Relaxed structures: InGaS2

One point defect at a time was put into InGaS2: Ga vacancy; In-on-Ga antisite; In vacancy. The perfect cell has 32 atoms. Its lattice was held, and the atoms relaxed.

A neutral Ga vacancy in InGaS2 (P-6m2), 32-atom cell, spin-polarized, relaxed in PBE+D3(BJ) (VASP):
{"group": "P3m1", "cell": {"a": 7.454, "c": 15.843}, "sites": [["Ga", "1a", 0, 0, 0.1415], ["Ga", "3d", 0.0179, 0.5089, 0.9063], ["Ga", "3d", 0.5058, 0.0116, 0.0648], ["In", "1c", "2/3", "1/3", 0.4137], ["In", "1c", "2/3", "1/3", 0.5898], ["In", "3d", 0.1655, 0.3311, 0.5885], ["In", "3d", 0.1673, 0.3347, 0.4111], ["S", "1a", 0, 0, 0.3275], ["S", "1a", 0, 0, 0.6698], ["S", "1c", "2/3", "1/3", 0.1383], ["S", "1c", "2/3", "1/3", 0.8589], ["S", "3d", 0.0017, 0.5009, 0.6683], ["S", "3d", 0.1559, 0.3117, 0.8688], ["S", "3d", 0.1745, 0.3489, 0.1405], ["S", "3d", 0.5011, 0.0021, 0.331]]}

A neutral In-on-Ga antisite in InGaS2 (P-6m2), 32-atom cell, relaxed in PBE+D3(BJ) (VASP):
{"group": "P3m1", "cell": {"a": 7.454, "c": 15.843}, "sites": [["Ga", "1b", "1/3", "2/3", 0.0876], ["Ga", "3d", 0.3354, 0.1677, 0.0773], ["Ga", "3d", 0.3383, 0.1691, 0.9218], ["In", "1a", 0, 0, 0.4117], ["In", "1a", 0, 0, 0.5871], ["In", "1b", "1/3", "2/3", 0.9245], ["In", "3d", 0, 0.5, 0.5877], ["In", "3d", 0.5001, 0.0002, 0.4119], ["S", "1a", 0, 0, 0.1403], ["S", "1a", 0, 0, 0.8603], ["S", "1b", "1/3", "2/3", 0.3317], ["S", "1b", "1/3", "2/3", 0.6681], ["S", "3d", 0.3327, 0.1663, 0.6676], ["S", "3d", 0.3333, 0.1666, 0.3316], ["S", "3d", 0.5025, 0.005, 0.1457], ["S", "3d", 0.5078, 0.0156, 0.8526]]}

A neutral In vacancy in InGaS2 (P-6m2), 32-atom cell, spin-polarized, relaxed in PBE+D3(BJ) (VASP):
31
Lattice="7.454 0 0 -3.727 6.4554 0 0 0 15.8427" pbc="T T T"
Ga -1.82 3.198 1.21
Ga 1.897 3.2 1.239
Ga -3.69 6.433 1.239
Ga 0.046 6.424 1.22
S 3.772 2.123 2.233
S -1.821 5.347 2.233
S 1.904 5.352 2.249
S 0.031 2.129 2.258
S 2.097 3.059 5.24
S -3.467 6.346 5.25
S 0.135 6.373 5.192
In 2.066 5.26 6.311
In 3.851 2.02 6.568
S -1.083 2.775 6.612
In -1.69 5.335 6.571
In -0.519 2.445 9.057
In 1.585 5.533 9.064
In 3.393 2.2 9.307
In -2.078 5.636 9.31
S 7.124 0.301 10.321
S 1.433 3.353 10.32
S 5.192 3.451 10.541
S 3.573 0.084 10.635
S 0.029 2.13 13.579
S 3.747 2.131 13.591
S -1.84 5.364 13.591
S 1.897 5.354 13.578
Ga -1.834 3.206 14.593
Ga 1.886 3.208 14.617
Ga -3.703 6.438 14.617
Ga 0.034 6.43 14.602
